Relaxed structures: TiCrN2

Hydrostatic pressure was applied to TiCrN2. The atoms and the lattice relaxed at each pressure.

TiCrN2 (R-3m), spin-polarized, relaxed in r2SCAN+rVV10 (VASP) (doubtful):
{"group": "R-3m", "cell": {"a": 2.994, "c": 14.186}, "sites": [["Cr", "3b", 0, 0, 0.5], ["N", "6c", 0, 0, 0.2481], ["Ti", "3a", 0, 0, 0]]}

TiCrN2 (R-3m), at 1.5 GPa, spin-polarized, relaxed in PBEsol (VASP):
{"group": "R-3m", "cell": {"a": 2.975, "c": 13.795}, "sites": [["Cr", "3a", 0, 0, 0], ["N", "6c", 0, 0, 0.2527], ["Ti", "3b", 0, 0, 0.5]]}

TiCrN2 (R-3m), at 3 GPa, spin-polarized, relaxed in PBEsol (VASP):
{"group": "R-3m", "cell": {"a": 2.97, "c": 13.767}, "sites": [["Cr", "3a", 0, 0, 0], ["N", "6c", 0, 0, 0.2527], ["Ti", "3b", 0, 0, 0.5]]}

TiCrN2 (R-3m), at 4.5 GPa, spin-polarized, relaxed in PBEsol (VASP):
{"group": "R-3m", "cell": {"a": 2.966, "c": 13.739}, "sites": [["Cr", "3a", 0, 0, 0], ["N", "6c", 0, 0, 0.2528], ["Ti", "3b", 0, 0, 0.5]]}

TiCrN2 (R-3m), at 6 GPa, spin-polarized, relaxed in PBEsol (VASP):
{"group": "R-3m", "cell": {"a": 2.962, "c": 13.713}, "sites": [["Cr", "3a", 0, 0, 0], ["N", "6c", 0, 0, 0.2528], ["Ti", "3b", 0, 0, 0.5]]}

TiCrN2 (R-3m), at 6 GPa, spin-polarized, relaxed in r2SCAN+rVV10 (VASP) (doubtful):
{"group": "R-3m", "cell": {"a": 2.977, "c": 14.07}, "sites": [["Cr", "3b", 0, 0, 0.5], ["N", "6c", 0, 0, 0.248], ["Ti", "3a", 0, 0, 0]]}
